Relaxed structures: BaPbZr2O6

Biaxial strain was applied to BaPbZr2O6 in the (001) plane. Positive strain is tensile. The atoms and the rest of the lattice relaxed, so that the only stress is the imposed one.

BaPbZr2O6 (Pmm2), relaxed in LDA (Quantum ESPRESSO):
{"group": "Pmm2", "cell": {"a": 4.129, "b": 8.25, "c": 4.164}, "sites": [["Ba", "1b", 0, 0.5, 0.9474], ["O", "1c", 0.5, 0, 0.5213], ["O", "1d", 0.5, 0.5, 0.4716], ["O", "2g", 0, 0.2435, 0.4951], ["O", "2h", 0.5, 0.2613, 0.9679], ["Pb", "1a", 0, 0, 0.8577], ["Zr", "2h", 0.5, 0.2496, 0.4478]]}

BaPbZr2O6 (Pmm2), -3% biaxial strain in the (001) plane, relaxed in LDA (Quantum ESPRESSO):
{"group": "Pmm2", "cell": {"a": 4.005, "b": 8.003, "c": 4.305}, "sites": [["Ba", "1b", 0, 0.5, 0.9295], ["O", "1c", 0.5, 0, 0.5344], ["O", "1d", 0.5, 0.5, 0.478], ["O", "2g", 0, 0.2435, 0.5069], ["O", "2h", 0.5, 0.2571, 0.9694], ["Pb", "1a", 0, 0, 0.8671], ["Zr", "2h", 0.5, 0.248, 0.429]]}

BaPbZr2O6 (Pmm2), -1.5% biaxial strain in the (001) plane, relaxed in LDA (Quantum ESPRESSO):
{"group": "Pmm2", "cell": {"a": 4.067, "b": 8.127, "c": 4.221}, "sites": [["Ba", "1b", 0, 0.5, 0.9395], ["O", "1c", 0.5, 0, 0.5272], ["O", "1d", 0.5, 0.5, 0.4742], ["O", "2g", 0, 0.2437, 0.5001], ["O", "2h", 0.5, 0.2589, 0.9677], ["Pb", "1a", 0, 0, 0.8643], ["Zr", "2h", 0.5, 0.2489, 0.4394]]}

BaPbZr2O6 (Pmm2), +1.5% biaxial strain in the (001) plane, relaxed in LDA (Quantum ESPRESSO):
{"group": "Pmm2", "cell": {"a": 4.191, "b": 8.374, "c": 4.122}, "sites": [["Ba", "1b", 0, 0.5, 0.9531], ["O", "1c", 0.5, 0, 0.5176], ["O", "1d", 0.5, 0.5, 0.4705], ["O", "2g", 0, 0.2431, 0.4922], ["O", "2h", 0.5, 0.2642, 0.9687], ["Pb", "1a", 0, 0, 0.8484], ["Zr", "2h", 0.5, 0.2504, 0.454]]}

BaPbZr2O6 (Pmm2), +3% biaxial strain in the (001) plane, relaxed in LDA (Quantum ESPRESSO):
{"group": "Pmm2", "cell": {"a": 4.253, "b": 8.498, "c": 4.088}, "sites": [["Ba", "1b", 0, 0.5, 0.9573], ["O", "1c", 0.5, 0, 0.5152], ["O", "1d", 0.5, 0.5, 0.4705], ["O", "2g", 0, 0.2429, 0.4909], ["O", "2h", 0.5, 0.2673, 0.9698], ["Pb", "1a", 0, 0, 0.8377], ["Zr", "2h", 0.5, 0.2511, 0.4587]]}

BaPbZr2O6 (Pmm2), +3% biaxial strain in the (001) plane, other dimensions held, relaxed in LDA (Quantum ESPRESSO):
{"group": "Pmm2", "cell": {"a": 4.253, "b": 8.498, "c": 4.164}, "sites": [["Ba", "1b", 0, 0.5, 0.9527], ["O", "1c", 0.5, 0, 0.5161], ["O", "1d", 0.5, 0.5, 0.4731], ["O", "2g", 0, 0.244, 0.4941], ["O", "2h", 0.5, 0.2657, 0.9727], ["Pb", "1a", 0, 0, 0.8325], ["Zr", "2h", 0.5, 0.2516, 0.4558]]}
